Relaxed structures: GaAl3S6

Biaxial strain was applied to GaAl3S6 in the (0001) plane. Positive strain is tensile. The atoms and the rest of the lattice relaxed, so that the only stress is the imposed one.

GaAl3S6 (R3), relaxed in PBE (VASP):
{"group": "R3", "cell": {"a": 6.107, "c": 16.542}, "sites": [["Al", "3a", 0, 0, 0.1537], ["Al", "3a", 0, 0, 0.6489], ["Al", "3a", 0, 0, 0.8489], ["Ga", "3a", 0, 0, 0.3551], ["S", "9b", 0.0007, 0.6927, 0.2483], ["S", "9b", 0.0092, 0.306, 0.7494]]}

GaAl3S6 (R3), -0.8% biaxial strain in the (0001) plane, relaxed in PBE (VASP):
{"group": "R3", "cell": {"a": 6.058, "c": 16.621}, "sites": [["Al", "3a", 0, 0, 0.1514], ["Al", "3a", 0, 0, 0.3507], ["Al", "3a", 0, 0, 0.8459], ["Ga", "3a", 0, 0, 0.6453], ["S", "9b", 0.0255, 0.6673, 0.4183], ["S", "9b", 0.0361, 0.36, 0.9173]]}

GaAl3S6 (R3), +0.8% biaxial strain in the (0001) plane, relaxed in PBE (VASP):
{"group": "R3", "cell": {"a": 6.156, "c": 16.464}, "sites": [["Al", "3a", 0, 0, 0.1535], ["Al", "3a", 0, 0, 0.6486], ["Al", "3a", 0, 0, 0.8492], ["Ga", "3a", 0, 0, 0.3555], ["S", "9b", 0.0006, 0.6931, 0.2483], ["S", "9b", 0.0089, 0.3053, 0.7494]]}

GaAl3S6 (R3), +1.6% biaxial strain in the (0001) plane, relaxed in PBE (VASP):
{"group": "R3", "cell": {"a": 6.204, "c": 16.388}, "sites": [["Al", "3a", 0, 0, 0.1532], ["Al", "3a", 0, 0, 0.6483], ["Al", "3a", 0, 0, 0.8495], ["Ga", "3a", 0, 0, 0.3558], ["S", "9b", 0.0006, 0.6935, 0.2483], ["S", "9b", 0.0086, 0.3047, 0.7495]]}

GaAl3S6 (R3), +1.6% biaxial strain in the (0001) plane, other dimensions held, relaxed in PBE (VASP):
{"group": "R3", "cell": {"a": 6.204, "c": 16.542}, "sites": [["Al", "3a", 0, 0, 0.1535], ["Al", "3a", 0, 0, 0.6485], ["Al", "3a", 0, 0, 0.8492], ["Ga", "3a", 0, 0, 0.3556], ["S", "9b", 0.0005, 0.6935, 0.2483], ["S", "9b", 0.0087, 0.3047, 0.7495]]}
